Computed properties of Zr4Se3S (C2)

Zr4Se3S was modelled from ZrS (I41md) by replacing 75% of the S by Se in an ordered pattern.

Method
Structure relaxed by r2SCAN in the program VASP. Relaxed separately: PBEsol (GPAW) and the machine-learned potential SevenNet-0+D3(BJ).

Computing times, on virtual CPUs of a shared AMD EPYC server
Method | k-points | One run
r2SCAN (VASP) | 5×5×5 | not given
PBEsol (GPAW) | 5×5×5 | 4.4 min on 2 CPUs
HSE06 (our DFT code) | 3×3×3 | not given
HSE03 (VASP) | 3×3×3 | not given
SevenNet-0+D3(BJ) | n/a | under 1 s on 1 CPU
One run is the wall time to compute the 8-atom cell from scratch, at fixed geometry with those k-points, plus any analysis of its bands, orbitals and charges, which differs between methods.

The formation energy's elemental references include the S8 molecule. Optical values are for the mean permittivity over polarisations, from direct transitions, broadened by 0.1 eV or more, and lack excitons, local fields and phonons. They have a k-mesh of their own (8×8×8), which can leave them a few per cent off. In tests on known crystals, the index and extinction at 193 nm were typically 0.1 off, and at times 0.6.

Structure
data_Zr4Se3S
_symmetry_space_group_name_H-M 'C2'
_symmetry_Int_Tables_number 5
_cell_length_a 5.031
_cell_length_b 12.385
_cell_length_c 5.03
_cell_angle_alpha 90
_cell_angle_beta 90.24
_cell_angle_gamma 90
loop_
_atom_site_label
_atom_site_fract_x
_atom_site_fract_y
_atom_site_fract_z
Se1 0 0.5841 0
S1 0 0.0823 0.5
Se2 0.2523 0.3336 0.2484
Zr1 0 0.0027 0
Zr2 0 0.502 0.5
Zr3 0.245 0.2477 0.7453

Properties
Formation energy (eV/atom): r2SCAN gives −1.605, PBEsol gives −1.546, SevenNet-0+D3(BJ) gives −1.356
Volume per atom (Å³): r2SCAN gives 19.59, PBEsol gives 18.86, SevenNet-0+D3(BJ) gives 19.19
Reflectance at 589 nm (%): r2SCAN gives 47.4, PBEsol gives 46.3
Refractive index at 589 nm: r2SCAN gives 3.31, PBEsol gives 3.27
Extinction coefficient at 193 nm: r2SCAN gives 2.11, PBEsol gives 2.39
Bulk modulus (GPa): SevenNet-0+D3(BJ) gives 124

It has no band gap in r2SCAN.

Stability
At 0 K, SevenNet-0+D3(BJ) finds no imaginary vibration in a supercell of 64 atoms. Its r2SCAN energy of mixing from ZrS and ZrSe in the I41md structure is +15 meV/atom.